Relaxed structures: InGaMgO4

One point defect at a time was put into InGaMgO4: Mg vacancy; O interstitial; Mg interstitial. The perfect cell has 28 atoms. Its lattice was held, and the atoms relaxed.

A neutral O interstitial in InGaMgO4 (R3m), 28-atom cell, relaxed in PBEsol (VASP):
29
Lattice="-3.3453 5.7942 0 -3.3453 -5.7942 0 -3.3453 -1.9314 8.4344" pbc="T T T"
In -3.362 -5.748 0.006
In -5.012 -2.838 0.059
In -1.747 -2.808 0.173
In -3.353 -0.026 0.173
O -4.998 1.033 1.095
O -1.677 1.035 1.146
O -3.335 3.908 1.146
O -3.405 -1.91 1.184
Ga -5.025 1.018 3.041
Ga -5.052 -4.781 3.05
O -5.038 -2.853 3.149
Ga -6.714 -1.901 3.05
Ga -3.388 -1.9 3.121
O -3.379 0.016 3.063
O -6.696 0.053 3.116
O -5.069 2.944 3.063
O -5.092 -4.804 4.955
O -6.755 -1.924 4.956
O -5.012 1.025 4.963
O -3.383 -1.898 5.061
Mg -6.715 0.042 5.293
Mg -5.078 -2.876 5.488
Mg -3.389 0.04 5.49
Mg -5.054 2.923 5.49
O -6.118 -0.488 7.165
O -6.876 0.824 7.164
O -6.668 -5.722 7.477
O -5.047 -2.858 7.491
O -8.337 -2.83 7.477

A neutral Mg interstitial in InGaMgO4 (R3m), 28-atom cell, relaxed in PBEsol (VASP):
{"group": "R3m", "cell": {"a": 6.691, "c": 25.303}, "sites": [["Ga", "3a", 0, 0, 0.7215], ["Ga", "9b", 0.0143, 0.5072, 0.7166], ["In", "3a", 0, 0, 0.4668], ["In", "9b", 0.0007, 0.5004, 0.5077], ["Mg", "3a", 0, 0, 0.2909], ["Mg", "3a", 0, 0, 0.5612], ["Mg", "9b", 0.1732, 0.3464, 0.6281], ["O", "3a", 0, 0, 0.214], ["O", "3a", 0, 0, 0.3821], ["O", "3a", 0, 0, 0.636], ["O", "3a", 0, 0, 0.7967], ["O", "9b", 0.0119, 0.506, 0.3774], ["O", "9b", 0.0397, 0.5199, 0.7906], ["O", "9b", 0.1688, 0.3376, 0.9749], ["O", "9b", 0.171, 0.342, 0.5502]]}
